Relaxed structures: MgPb2Se3

Films of MgPb2Se3 with (10-10) faces were cut to different thicknesses. Each has the bulk's composition, and bare surfaces. Indices refer to the conventional cell of the ordered crystal (P-3m1). On the cubic axes of the simpler crystal in which Mg and Pb aren't told apart, (10-10) is of the type {211}. The in-plane lattice was held at the bulk's, and all atoms relaxed.

MgPb2Se3 (P-3m1), relaxed in HSE06:
{"group": "P-3m1", "cell": {"a": 4.185, "c": 20.852}, "sites": [["Mg", "2d", "1/3", "2/3", 0.9274], ["Pb", "2c", 0, 0, 0.2331], ["Pb", "2d", "1/3", "2/3", 0.411], ["Se", "1a", 0, 0, 0], ["Se", "1b", 0, 0, 0.5], ["Se", "2d", "1/3", "2/3", 0.1417], ["Se", "2d", "1/3", "2/3", 0.678]]}

MgPb2Se3 (P-3m1), relaxed in r2SCAN+SOC:
{"group": "P-3m1", "cell": {"a": 4.174, "c": 20.952}, "sites": [["Mg", "2d", "1/3", "2/3", 0.9272], ["Pb", "2c", 0, 0, 0.2335], ["Pb", "2d", "1/3", "2/3", 0.4112], ["Se", "1a", 0, 0, 0], ["Se", "1b", 0, 0, 0.5], ["Se", "2d", "1/3", "2/3", 0.1415], ["Se", "2d", "1/3", "2/3", 0.6779]]}

The (10-10) surface of MgPb2Se3 (P-3m1), 3.6 Å film, relaxed in HSE06:
12
Lattice="4.1846 0 0 0 20.8531 0 0 0 15.3966" pbc="T T F"
Se 0 13.625 5.847
Pb 2.092 15.688 5.849
Pb 0 8.485 7.199
Se 2.092 0 7.698
Mg 0 1.655 7.701
Se 0 4.055 7.746
Se 2.092 10.427 7.698
Se 0 16.798 7.651
Mg 0 19.198 7.695
Pb 0 12.368 8.197
Pb 2.092 5.165 9.548
Se 0 7.228 9.55

The (10-10) surface of MgPb2Se3 (P-3m1), 3.6 Å film, relaxed in PBEsol:
12
Lattice="4.1514 0 0 0 20.6631 0 0 0 15.3966" pbc="T T F"
Se 0 13.491 5.767
Pb 2.076 15.549 5.807
Pb 0 8.382 7.254
Se 0 16.588 7.637
Se 2.076 0 7.698
Mg 0 1.663 7.709
Se 2.076 10.332 7.698
Mg 0 19 7.688
Se 0 4.075 7.76
Pb 0 12.281 8.143
Pb 2.076 5.115 9.59
Se 0 7.172 9.63

The (10-10) surface of MgPb2Se3 (P-3m1), 3.6 Å film, relaxed in r2SCAN:
12
Lattice="4.1854 0 0 0 20.9483 0 0 0 15.3966" pbc="T T F"
Se 0 13.682 5.858
Pb 2.093 15.755 5.851
Pb 0 8.53 7.186
Se 0 16.893 7.645
Se 2.093 0 7.698
Mg 0 1.656 7.712
Se 2.093 10.474 7.698
Mg 0 19.293 7.684
Se 0 4.056 7.751
Pb 0 12.418 8.211
Pb 2.093 5.193 9.545
Se 0 7.267 9.539

The (10-10) surface of MgPb2Se3 (P-3m1), 3.6 Å film, relaxed in r2SCAN+SOC:
12
Lattice="4.1735 0 0 0 20.9496 0 0 0 15.3966" pbc="T T F"
Se 0 13.706 5.939
Pb 2.087 15.786 5.95
Pb 0 8.546 7.13
Se 0 4.057 7.629
Se 2.087 0 7.698
Mg 0 1.655 7.66
Se 2.087 10.475 7.698
Mg 0 19.294 7.736
Se 0 16.893 7.767
Pb 0 12.404 8.266
Pb 2.087 5.164 9.447
Se 0 7.243 9.458

The (10-10) surface of MgPb2Se3 (P-3m1), 7.2 Å film, relaxed in HSE06:
24
Lattice="4.1846 0 0 0 20.8531 0 0 0 18.9914" pbc="T T F"
Se 0 13.59 5.768
Pb 2.092 15.226 6.619
Se 0 3.113 6.875
Pb 0 8.005 7.085
Se 2.092 9.738 7.603
Mg 0 19.677 7.553
Pb 2.092 4.74 7.749
Se 2.092 0.02 7.939
Pb 0 12.193 8.3
Se 0 17.438 8.645
Mg 0 2.093 9.226
Se 2.092 13.994 9.282
Se 0 6.859 9.709
Mg 2.092 18.76 9.765
Se 2.092 3.415 10.347
Pb 2.092 8.66 10.691
Se 0 20.833 11.052
Pb 0 16.113 11.242
Mg 2.092 1.176 11.439
Se 0 11.115 11.388
Pb 2.092 12.848 11.906
Se 2.092 17.74 12.116
Pb 0 5.627 12.373
Se 2.092 7.263 13.223

The (10-10) surface of MgPb2Se3 (P-3m1), 7.2 Å film, relaxed in PBEsol:
24
Lattice="4.1514 0 0 0 20.6631 0 0 0 18.9914" pbc="T T F"
Se 0 13.54 5.757
Pb 2.076 15.183 6.632
Se 0 3.173 6.88
Pb 0 7.94 7.157
Mg 0 19.535 7.59
Se 2.076 9.682 7.737
Pb 2.076 4.792 7.814
Se 2.076 0.118 7.968
Pb 0 12.106 8.255
Se 0 17.263 8.612
Mg 0 2.074 9.192
Se 2.076 13.917 9.256
Se 0 6.746 9.735
Mg 2.076 18.589 9.799
Se 2.076 3.401 10.38
Pb 2.076 8.557 10.737
Se 0 20.545 11.024
Pb 0 15.871 11.177
Se 0 10.981 11.255
Mg 2.076 1.128 11.402
Pb 2.076 12.723 11.835
Se 2.076 17.49 12.111
Pb 0 5.48 12.359
Se 2.076 7.123 13.234

The (10-10) surface of MgPb2Se3 (P-3m1), 7.2 Å film, relaxed in r2SCAN:
24
Lattice="4.1854 0 0 0 20.9483 0 0 0 18.9914" pbc="T T F"
Se 0 13.644 5.775
Pb 2.093 15.293 6.626
Se 0 3.132 6.875
Pb 0 8.044 7.073
Mg 0 19.748 7.526
Se 2.093 9.791 7.593
Pb 2.093 4.772 7.745
Se 2.093 20.944 7.921
Pb 0 12.241 8.306
Se 0 17.524 8.651
Mg 0 2.104 9.225
Se 2.093 14.055 9.29
Se 0 6.893 9.702
Mg 2.093 18.845 9.766
Se 2.093 3.424 10.341
Pb 2.093 8.707 10.685
Se 0 0.004 11.07
Pb 0 16.176 11.246
Se 0 11.158 11.398
Mg 2.093 1.2 11.466
Pb 2.093 12.905 11.918
Se 2.093 17.816 12.117
Pb 0 5.655 12.365
Se 2.093 7.304 13.217

The (10-10) surface of MgPb2Se3 (P-3m1), 7.2 Å film, relaxed in r2SCAN+SOC:
24
Lattice="4.1735 0 0 0 20.9496 0 0 0 18.9914" pbc="T T F"
Se 0 13.626 5.769
Pb 2.087 15.281 6.605
Se 0 3.127 6.853
Pb 0 8.028 7.072
Mg 0 19.742 7.524
Se 2.087 9.774 7.583
Pb 2.087 4.764 7.717
Se 2.087 0.005 7.912
Pb 0 12.247 8.321
Se 0 17.533 8.671
Mg 0 2.094 9.214
Se 2.087 14.058 9.271
Se 0 6.892 9.72
Mg 2.087 18.856 9.777
Se 2.087 3.416 10.321
Pb 2.087 8.702 10.671
Se 0 20.945 11.079
Pb 0 16.185 11.274
Se 0 11.175 11.408
Mg 2.087 1.208 11.468
Pb 2.087 12.922 11.919
Se 2.087 17.822 12.138
Pb 0 5.669 12.386
Se 2.087 7.324 13.222

The (10-10) surface of MgPb2Se3 (P-3m1), 10.8 Å film, relaxed in HSE06:
36
Lattice="4.1846 0 0 0 20.8531 0 0 0 22.5862" pbc="T T F"
Se 0 13.87 6.291
Pb 0 8.504 6.52
Se 0 2.677 6.696
Pb 2.092 4.403 7.336
Pb 2.092 15.449 7.298
Se 2.092 10.194 7.378
Mg 0 19.531 7.662
Se 2.092 20.782 7.972
Pb 0 12.236 8.625
Se 0 6.868 8.743
Mg 0 1.742 9.115
Se 0 17.597 9.151
Se 2.092 14.007 9.887
Pb 2.092 8.662 10.031
Se 2.092 3.206 10.055
Mg 2.092 19.147 10.201
Se 0 0 11.293
Pb 0 5.172 11.25
Se 0 10.427 11.293
Pb 0 15.682 11.336
Mg 2.092 1.706 12.385
Se 2.092 17.647 12.531
Pb 2.092 12.191 12.556
Se 2.092 6.846 12.7
Se 0 3.256 13.435
Mg 0 19.112 13.471
Se 0 13.986 13.844
Pb 0 8.617 13.961
Se 2.092 0.071 14.615
Mg 0 1.322 14.924
Se 2.092 10.659 15.208
Pb 2.092 16.45 15.25
Pb 2.092 5.404 15.289
Se 0 18.176 15.89
Pb 0 12.349 16.066
Se 0 6.983 16.295

The (10-10) surface of MgPb2Se3 (P-3m1), 10.8 Å film, relaxed in PBEsol:
36
Lattice="4.1514 0 0 0 20.6631 0 0 0 22.5862" pbc="T T F"
Se 0 13.747 6.374
Pb 0 8.461 6.537
Se 0 2.687 6.698
Pb 2.076 4.417 7.386
Se 2.076 10.166 7.381
Pb 2.076 15.323 7.408
Mg 0 19.341 7.656
Se 2.076 20.636 7.971
Se 0 6.797 8.748
Pb 0 12.102 8.686
Mg 0 1.728 9.103
Se 0 17.413 9.162
Pb 2.076 8.59 10.017
Se 2.076 13.847 9.969
Se 2.076 3.19 10.062
Mg 2.076 18.978 10.204
Pb 0 5.141 11.215
Se 0 0 11.293
Se 0 10.332 11.293
Pb 0 15.523 11.371
Mg 2.076 1.685 12.382
Se 2.076 17.473 12.524
Se 2.076 6.816 12.618
Pb 2.076 12.073 12.569
Se 0 3.25 13.424
Mg 0 18.935 13.483
Se 0 13.866 13.838
Pb 0 8.561 13.9
Se 2.076 0.027 14.615
Mg 0 1.322 14.931
Pb 2.076 5.34 15.178
Se 2.076 10.498 15.205
Pb 2.076 16.246 15.2
Se 0 17.976 15.888
Pb 0 12.203 16.049
Se 0 6.916 16.212

The (10-10) surface of MgPb2Se3 (P-3m1), 10.8 Å film, relaxed in r2SCAN:
36
Lattice="4.1854 0 0 0 20.9483 0 0 0 22.5862" pbc="T T F"
Se 0 13.918 6.29
Pb 0 8.538 6.52
Se 0 2.699 6.679
Pb 2.093 4.429 7.325
Pb 2.093 15.512 7.29
Se 2.093 10.239 7.382
Mg 0 19.605 7.653
Se 2.093 20.862 7.964
Pb 0 12.286 8.632
Se 0 6.901 8.749
Mg 0 1.74 9.095
Se 0 17.681 9.155
Se 2.093 14.078 9.888
Se 2.093 3.209 10.042
Pb 2.093 8.696 10.039
Mg 2.093 19.23 10.209
Pb 0 5.19 11.244
Se 0 0 11.293
Se 0 10.474 11.293
Pb 0 15.759 11.342
Mg 2.093 1.718 12.377
Pb 2.093 12.252 12.547
Se 2.093 17.74 12.544
Se 2.093 6.871 12.698
Se 0 3.267 13.432
Mg 0 19.209 13.491
Se 0 14.047 13.838
Pb 0 8.663 13.955
Se 2.093 0.087 14.623
Mg 0 1.343 14.933
Se 2.093 10.709 15.204
Pb 2.093 5.436 15.296
Pb 2.093 16.519 15.261
Se 0 18.25 15.907
Pb 0 12.41 16.066
Se 0 7.03 16.297

The (10-10) surface of MgPb2Se3 (P-3m1), 10.8 Å film, relaxed in r2SCAN+SOC:
36
Lattice="4.1735 0 0 0 20.9496 0 0 0 22.5862" pbc="T T F"
Se 0 13.891 6.297
Pb 0 8.529 6.52
Se 0 2.694 6.671
Pb 2.087 4.424 7.309
Pb 2.087 15.492 7.282
Se 2.087 10.238 7.379
Mg 0 19.593 7.649
Se 2.087 20.862 7.956
Pb 0 12.266 8.651
Se 0 6.906 8.753
Mg 0 1.737 9.099
Se 0 17.684 9.167
Se 2.087 14.077 9.882
Se 2.087 3.206 10.033
Pb 2.087 8.696 10.03
Mg 2.087 19.228 10.214
Pb 0 5.199 11.247
Se 0 0 11.293
Se 0 10.475 11.293
Pb 0 15.751 11.34
Mg 2.087 1.722 12.373
Pb 2.087 12.254 12.556
Se 2.087 17.743 12.553
Se 2.087 6.873 12.704
Se 0 3.266 13.419
Mg 0 19.213 13.488
Se 0 14.044 13.833
Pb 0 8.683 13.936
Se 2.087 0.088 14.63
Mg 0 1.356 14.937
Se 2.087 10.712 15.207
Pb 2.087 5.457 15.305
Pb 2.087 16.526 15.277
Se 0 18.255 15.915
Pb 0 12.421 16.066
Se 0 7.059 16.289
